Crystal record: LiV3O2F6 (P21/c)

The starting structure is Materials Project mp-867665.

VASP relaxed the atoms and the lattice in PBE+U, with PBE PAW potentials (Li_sv, O, F, V_pv), a 520 eV cutoff, Gaussian smearing of 0.05 eV, U = 3.25 eV on V d and 4×5×2 k-points along the computed cell's own vectors. r2SCAN was run once at that geometry, with no U, from the same starting spins. The spins are collinear and spin–orbit coupling is left out, so no moment has an orbital part. An atom's moment is the part within a sphere round it, so the atoms' moments needn't add up to the cell's. In a test, such moments on V to Ni lay typically 0.2 to 0.4 μB from measured ordered moments. In a test, a search of spin orders like the one below ended with antiparallel spins for three in four known antiferromagnets, and with parallel ones for seven in eight ferromagnets.

Computing times, on virtual CPUs of a shared Intel Xeon server
Method | k-points | Work | Runs | Total CPU time
PBE+U (VASP) | 4×5×2 | 1 cell of 24 atoms, relaxed | 4 | 7.3 h
r2SCAN (VASP) | 4×5×2 | 1 cell of 24 atoms, fixed geometry | 1 | 2 h
A total includes any relaxation, mostly from another method's geometry, and further runs for band edges, spin states, other properties or references, whose cells and meshes can differ.

The PBE+U formation energy is against the pure elements, each relaxed by the same method but with no U on V. It includes the fitted corrections of Wang et al. (2021) that the Materials Project uses: −0.687 eV for each O, −0.462 eV for each F and −1.700 eV for each V. In a test on known compounds, such values lay typically 0.05 eV per atom from measured enthalpies, and over 0.18 in one case of ten. It doesn't show whether the crystal is stable against other compounds.

The crystal is monoclinic (P21/c). Its 24-atom cell in POSCAR format:
LiV3O2F6
1.0
5.5951 0 -0.0003
0 4.6899 0
-1.2537 0 10.4236
Li O F V
2 4 12 6
Direct
0 0 0
0 0.5 0.5
0.5184 0.3184 0.1723
0.4816 0.8184 0.3277
0.5184 0.1816 0.6723
0.4816 0.6816 0.8277
0.7208 0.8072 0.0752
0.2245 0.7062 0.0747
0.0192 0.2166 0.1817
0.9808 0.7166 0.3183
0.7755 0.2062 0.4253
0.2792 0.3072 0.4248
0.7208 0.6928 0.5752
0.2245 0.7938 0.5747
0.0192 0.2834 0.6817
0.9808 0.7834 0.8183
0.7755 0.2938 0.9253
0.2792 0.1928 0.9248
0.5 0.5 0
0.7309 0.0195 0.2473
0.2691 0.5195 0.2527
0.5 0 0.5
0.7309 0.4805 0.7473
0.2691 0.9805 0.7527

Spin moments in μB, in the same order of atoms:
PBE+U: 0.00 0.00 −0.07 −0.07 −0.07 −0.07 0.00 0.02 0.00 0.00 0.02 0.00 0.00 0.02 0.00 0.00 0.02 0.00 1.95 1.94 1.94 1.95 1.94 1.94
r2SCAN: 0.00 0.00 −0.10 −0.10 −0.10 −0.10 0.00 0.03 0.00 0.00 0.03 0.00 0.00 0.03 0.00 0.00 0.03 0.00 1.94 1.91 1.91 1.94 1.91 1.91

Net spin moment of the 24-atom cell: PBE+U gives 12.00 μB, r2SCAN gives 12.00 μB
Formation energy: PBE+U gives −3.065 eV/atom
Volume: PBE+U gives 11.40 Å³ per atom

In PBE+U the state given has parallel spins, and a gap at the computed k-points. Its spins started with sizes of 3 μB on V. The crystal was first relaxed from a start with parallel spins, and two other patterns of signs were then tried at that geometry. The first state is the one given. The nearest other had antiparallel spins that don't cancel, with a net moment of 4.00 μB for this cell, and lay 15 meV per atom of V above it. An order that wasn't tried may lie lower. The relaxation kept the symmetry of the atoms and their starting spins. Any distortions of under 0.02 Å were then averaged out.